Relaxed structures: Tl2TeCl2Br4

In Tl2TeCl2Br4, one Tl atom in 8 was replaced by Cd, In or Pb. All runs used one cell of 36 atoms, in which the atoms and the lattice relaxed.

Tl2TeCl2Br4 (C2/m), relaxed in r2SCAN:
{"group": "C2/m", "cell": {"a": 12.593, "b": 7.539, "c": 7.676, "beta": 126.92}, "sites": [["Br", "8j", 0.0357, 0.2536, 0.7876], ["Cl", "4i", 0.2479, 0, 0.3103], ["Te", "2a", 0, 0, 0], ["Tl", "4i", 0.2498, 0, 0.7379]]}

Tl2TeCl2Br4 (C2/m), relaxed in PBEsol:
{"group": "C2/m", "cell": {"a": 12.357, "b": 7.409, "c": 7.551, "beta": 126.82}, "sites": [["Br", "8j", 0.0384, 0.2565, 0.7878], ["Cl", "4i", 0.2494, 0.5, 0.683], ["Te", "2a", 0, 0, 0], ["Tl", "4i", 0.2498, 0.5, 0.2582]]}

Tl2TeCl2Br4 (C2/m), relaxed in r2SCAN+rVV10:
{"group": "C2/m", "cell": {"a": 12.328, "b": 7.435, "c": 7.603, "beta": 127.29}, "sites": [["Br", "8j", 0.0336, 0.2557, 0.7828], ["Cl", "4i", 0.2457, 0.5, 0.6882], ["Te", "2a", 0, 0, 0], ["Tl", "4i", 0.2491, 0, 0.7313]]}

Cd substituting for Tl in Tl2TeCl2Br4 (C2/m), 1 in 8, relaxed in r2SCAN:
36
Lattice="4.5179 7.7182 -6.1323 4.5179 -7.7182 -6.1323 -12.8947 0 0.1027" pbc="T T T"
Te -4.009 0 -11.791
Tl 4.471 0 -10.889
Cl -3.218 0 -9.084
Cl -3.585 -4.274 -8.036
Cl 2.789 0 -7.995
Cl -3.585 4.274 -8.036
Tl 2.403 -3.962 -7.798
Br -0.424 -2.107 -7.75
Br -0.424 2.107 -7.75
Tl 2.403 3.962 -7.798
Br -6.712 -1.877 -7.331
Br -6.712 1.877 -7.331
Cd -4.688 0 -7.052
Br -6.793 -5.808 -6.593
Br -6.793 5.808 -6.593
Te -1.803 -3.941 -6.259
Te -1.803 3.941 -6.259
Te 4.454 0 -6.114
Br -3.374 -1.651 -5.242
Tl -0.216 0 -5.182
Br -3.374 1.651 -5.242
Br 2.705 -5.752 -4.987
Br 2.705 5.752 -4.987
Br 3.088 -1.904 -4.924
Br 3.088 1.904 -4.924
Br -3.053 -5.795 -4.742
Br -3.053 5.795 -4.742
Tl -6.025 -3.453 -4.279
Cl -0.162 -3.523 -4.328
Tl -6.025 3.453 -4.279
Cl -0.162 3.523 -4.328
Cl -6.743 0 -4.089
Cl -1.227 0 -1.819
Br -4.767 -1.72 -1.457
Br -4.767 1.72 -1.457
Tl -8.582 0 -1.314

Cd substituting for Tl in Tl2TeCl2Br4 (C2/m), 1 in 8, relaxed in PBEsol:
36
Lattice="4.4238 7.5911 -6.0391 4.4238 -7.5911 -6.0391 -12.723 0 0.0296" pbc="T T T"
Te -4.034 0 -11.66
Tl 4.329 0 -10.799
Cl -3.205 0 -9.048
Cl -3.595 -4.249 -7.979
Cl -3.595 4.249 -7.979
Cl 2.74 0 -7.94
Tl 2.311 -3.9 -7.664
Br -0.442 -2.066 -7.703
Br -0.442 2.066 -7.703
Tl 2.311 3.9 -7.664
Br -6.649 -1.876 -7.26
Br -6.649 1.876 -7.26
Cd -4.683 0 -7.039
Br -6.696 -5.69 -6.451
Br -6.696 5.69 -6.451
Te -1.815 -3.89 -6.209
Te -1.815 3.89 -6.209
Te 4.352 0 -6.022
Br -3.332 -1.604 -5.251
Br -3.332 1.604 -5.251
Tl -0.235 0 -5.153
Br 2.581 -5.634 -4.899
Br 2.953 -1.905 -4.881
Br 2.953 1.905 -4.881
Br 2.581 5.634 -4.899
Br -3.04 -5.737 -4.69
Br -3.04 5.737 -4.69
Cl -0.198 -3.443 -4.287
Cl -0.198 3.443 -4.287
Tl -5.927 -3.34 -4.22
Tl -5.927 3.34 -4.22
Cl -6.707 0 -4.048
Cl -1.165 0 -1.852
Br -4.685 -1.669 -1.505
Br -4.685 1.669 -1.505
Tl -8.504 0 -1.276

Cd substituting for Tl in Tl2TeCl2Br4 (C2/m), 1 in 8, relaxed in r2SCAN+rVV10:
36
Lattice="4.4716 7.5805 -6.0641 4.4716 -7.5805 -6.0641 -12.5129 0 0.2854" pbc="T T T"
Te -3.7 0 -11.557
Tl 4.492 0 -10.61
Cl -2.913 0 -8.811
Cl 2.693 0 -7.898
Cl -3.451 -4.036 -7.837
Cl -3.451 4.036 -7.837
Tl 2.481 -3.899 -7.719
Tl 2.481 3.899 -7.719
Br -0.27 -2.011 -7.482
Br -0.27 2.011 -7.482
Br -6.413 -1.865 -7.148
Br -6.413 1.865 -7.148
Cd -4.376 0 -6.79
Br -6.551 -5.671 -6.635
Br -6.551 5.671 -6.635
Te -1.665 -3.845 -6.065
Te 4.423 0 -6.082
Te -1.665 3.845 -6.065
Br 2.755 -5.622 -4.907
Br -3.177 -1.629 -4.888
Br -3.177 1.629 -4.888
Br 2.755 5.622 -4.907
Br 3.094 -1.905 -4.837
Tl 0.039 0 -4.847
Br 3.094 1.905 -4.837
Br -3.004 -5.705 -4.597
Br -3.004 5.705 -4.597
Cl 0.023 -3.553 -4.144
Tl -5.835 -3.524 -4.147
Tl -5.835 3.524 -4.147
Cl 0.023 3.553 -4.144
Cl -6.359 0 -3.947
Cl -1.384 0 -1.795
Br -4.69 -1.665 -1.338
Tl -8.237 0 -1.282
Br -4.69 1.665 -1.338

In substituting for Tl in Tl2TeCl2Br4 (C2/m), 1 in 8, relaxed in r2SCAN:
36
Lattice="4.4881 7.5382 -6.2307 4.4881 -7.5382 -6.2307 -12.5949 0 0.2564" pbc="T T T"
Tl 4.67 0 -10.746
Cl -1.903 0 -10.336
Cl 2.763 0 -8.096
Cl -3.536 -3.812 -7.977
Cl -3.536 3.812 -7.977
Tl 2.518 -3.767 -7.803
Tl 2.518 3.767 -7.803
In -3.83 0 -7.593
Br -0.414 -1.865 -7.455
Br -0.414 1.865 -7.455
Br -0.393 -5.683 -7.421
Br -0.393 5.683 -7.421
Br -6.704 -5.629 -7.307
Br -6.693 -1.911 -7.305
Br -6.693 1.911 -7.305
Br -6.704 5.629 -7.307
Te -1.806 -3.773 -6.111
Te -1.806 3.773 -6.111
Te -8.104 0 -5.968
Br 3.083 -5.62 -4.909
Br 3.087 -1.908 -4.903
Br 3.087 1.908 -4.903
Br 3.083 5.62 -4.909
Br -3.196 -5.682 -4.759
Br -3.228 -1.853 -4.795
Br -3.228 1.853 -4.795
Br -3.196 5.682 -4.759
Tl 0.15 0 -4.541
Tl -6.134 -3.811 -4.403
Tl -6.134 3.811 -4.403
Cl -0.08 -3.74 -4.236
Cl -0.08 3.74 -4.236
Cl -6.379 0 -4.096
Cl -1.729 0 -1.884
Tl -8.271 0 -1.434
Te -0.004 0 0

In substituting for Tl in Tl2TeCl2Br4 (C2/m), 1 in 8, relaxed in PBEsol:
36
Lattice="4.4038 7.4024 -6.1331 4.4038 -7.4024 -6.1331 -12.3606 0 0.2508" pbc="T T T"
Te 8.803 0 -12.264
Tl 4.591 0 -10.617
Cl -1.866 0 -10.126
Cl 2.712 0 -8.015
Cl -3.479 -3.717 -7.891
Cl -3.479 3.717 -7.891
Tl 2.448 -3.698 -7.654
Tl 2.448 3.698 -7.654
In -3.747 0 -7.489
Br -0.362 -5.6 -7.313
Br -0.374 -1.801 -7.33
Br -0.374 1.801 -7.33
Br -0.362 5.6 -7.313
Br -6.548 -5.503 -7.191
Br -6.529 -1.896 -7.192
Br -6.529 1.896 -7.192
Br -6.548 5.503 -7.191
Te -1.777 -3.699 -6.012
Te -1.777 3.699 -6.012
Te -7.947 0 -5.881
Br 2.991 -5.498 -4.826
Br 2.999 -1.899 -4.827
Br 2.999 1.899 -4.827
Br 2.991 5.498 -4.826
Br -3.179 -5.6 -4.691
Br -3.198 -1.795 -4.714
Br -3.198 1.795 -4.714
Br -3.179 5.6 -4.691
Tl 0.176 0 -4.494
Tl -6.006 -3.727 -4.36
Tl -6.006 3.727 -4.36
Cl -0.077 -3.68 -4.128
Cl -0.077 3.68 -4.128
Cl -6.254 0 -3.995
Cl -1.701 0 -1.887
Tl -8.134 0 -1.39

In substituting for Tl in Tl2TeCl2Br4 (C2/m), 1 in 8, relaxed in r2SCAN+rVV10:
36
Lattice="4.4372 7.436 -6.1747 4.4372 -7.436 -6.1747 -12.3261 0 0.3448" pbc="T T T"
Tl 4.619 0 -10.594
Cl -1.716 0 -10.159
Cl 2.687 0 -8.008
Cl -3.474 -3.745 -7.843
Cl -3.474 3.745 -7.843
Tl 2.54 -3.713 -7.749
Tl 2.54 3.713 -7.749
In -3.645 0 -7.545
Br -0.352 -1.82 -7.364
Br -0.352 1.82 -7.364
Br -0.337 -5.62 -7.345
Br -0.337 5.62 -7.345
Br -6.511 -5.536 -7.179
Br -6.503 -1.902 -7.183
Br -6.503 1.902 -7.183
Br -6.511 5.536 -7.179
Te -1.724 -3.72 -6.006
Te -1.724 3.72 -6.006
Te -7.885 0 -5.826
Br 3.054 -5.529 -4.83
Br 3.06 -1.899 -4.826
Br 3.06 1.899 -4.826
Br 3.054 5.529 -4.83
Br -3.115 -1.814 -4.667
Br -3.115 1.814 -4.667
Br -3.096 -5.62 -4.643
Br -3.096 5.62 -4.643
Tl 0.169 0 -4.438
Tl -5.988 -3.738 -4.257
Tl -5.988 3.738 -4.257
Cl 0.025 -3.698 -4.163
Cl 0.025 3.698 -4.163
Cl -6.139 0 -3.984
Cl -1.749 0 -1.849
Tl -8.063 0 -1.394
Te -0.006 0 0

Pb substituting for Tl in Tl2TeCl2Br4 (C2/m), 1 in 8, relaxed in r2SCAN:
36
Lattice="4.5096 7.613 -6.2117 4.5096 -7.613 -6.2117 -12.7182 0 0.2147" pbc="T T T"
Te -3.643 0 -12.191
Tl 4.741 0 -10.756
Cl -2.046 0 -10.247
Cl 2.788 0 -8.104
Cl -3.513 -4.048 -8.016
Cl -3.513 4.048 -8.016
Tl 2.389 -4.105 -7.838
Tl 2.389 4.105 -7.838
Br -0.471 -1.95 -7.561
Br -0.471 1.95 -7.561
Br -0.337 -5.961 -7.377
Br -0.337 5.961 -7.377
Br -6.622 -1.886 -7.299
Br -6.622 1.886 -7.299
Br -6.713 -5.703 -7.237
Pb -4.26 0 -7.178
Br -6.713 5.703 -7.237
Te -1.796 -3.849 -6.15
Te 4.409 0 -6.183
Te -1.796 3.849 -6.15
Br 3.031 -1.919 -5.019
Br -3.484 -1.698 -4.955
Br -3.484 1.698 -4.955
Br 3.031 1.919 -5.019
Br 3.105 -5.671 -4.913
Br 3.105 5.671 -4.913
Br -3.146 -5.7 -4.682
Tl 0.013 0 -4.735
Br -3.146 5.7 -4.682
Tl -6.121 -3.95 -4.377
Tl -6.121 3.95 -4.377
Cl -0.127 -3.576 -4.23
Cl -0.127 3.576 -4.23
Cl -6.661 0 -4.034
Cl -1.606 0 -1.974
Tl -8.194 0 -1.257

Pb substituting for Tl in Tl2TeCl2Br4 (C2/m), 1 in 8, relaxed in PBEsol:
36
Lattice="4.399 7.5018 -6.0876 4.399 -7.5018 -6.0876 -12.5057 0 0.138" pbc="T T T"
Te -3.742 0 -11.888
Tl 4.397 0 -10.747
Cl -2.379 0 -9.722
Cl 2.71 0 -8.018
Cl -3.534 -3.787 -7.936
Cl -3.534 3.787 -7.936
Tl 2.313 -4.063 -7.683
Tl 2.313 4.063 -7.683
Br -0.363 -1.932 -7.451
Br -0.363 1.932 -7.451
Br -6.518 -1.885 -7.212
Pb -4.186 0 -7.203
Br -6.518 1.885 -7.212
Br -6.596 -5.568 -6.904
Br -6.596 5.568 -6.904
Te -1.784 -3.782 -6.093
Te 4.325 0 -6.094
Te -1.784 3.782 -6.093
Br 2.95 -1.93 -4.915
Br -3.277 -1.6 -4.889
Br -3.277 1.6 -4.889
Br 2.95 1.93 -4.915
Br 2.776 -5.601 -4.84
Tl 0.048 0 -4.783
Br 2.776 5.601 -4.84
Br -3.174 -5.649 -4.704
Br -3.174 5.649 -4.704
Tl -5.906 -3.582 -4.251
Tl -5.906 3.582 -4.251
Cl -0.128 -3.629 -4.168
Cl -0.128 3.629 -4.168
Cl -6.521 0 -4.037
Cl -1.482 0 -1.948
Br -4.816 -1.625 -1.376
Br -4.816 1.625 -1.376
Tl -8.197 0 -1.3

Pb substituting for Tl in Tl2TeCl2Br4 (C2/m), 1 in 8, relaxed in r2SCAN+rVV10:
36
Lattice="4.446 7.4842 -6.1358 4.446 -7.4842 -6.1358 -12.4132 0 0.3031" pbc="T T T"
Te -3.495 0 -11.941
Tl 4.625 0 -10.627
Cl -1.892 0 -9.987
Cl 2.706 0 -8.008
Cl -3.461 -3.841 -7.854
Cl -3.461 3.841 -7.854
Tl 2.404 -3.936 -7.742
Tl 2.404 3.936 -7.742
Br -0.383 -1.854 -7.37
Br -0.383 1.854 -7.37
Br -6.395 -1.863 -7.172
Br -6.395 1.863 -7.172
Br -6.518 -5.573 -7.096
Pb -3.979 0 -7.08
Br -6.518 5.573 -7.096
Te 4.384 0 -6.131
Te -1.707 -3.782 -6.017
Te -1.707 3.782 -6.017
Br 3.037 -1.927 -4.907
Br 3.037 1.927 -4.907
Br 3.029 -5.563 -4.83
Br -3.308 -1.651 -4.773
Br -3.308 1.651 -4.773
Br 3.029 5.563 -4.83
Br -3.093 -5.641 -4.602
Br -3.093 5.641 -4.602
Tl 0.138 0 -4.522
Tl -5.972 -3.805 -4.232
Tl -5.972 3.805 -4.232
Cl -0.005 -3.644 -4.125
Cl -0.005 3.644 -4.125
Cl -6.364 0 -3.938
Cl -1.639 0 -1.919
Tl -8.066 0 -1.262
Br -4.753 -1.641 -1.221
Br -4.753 1.641 -1.221
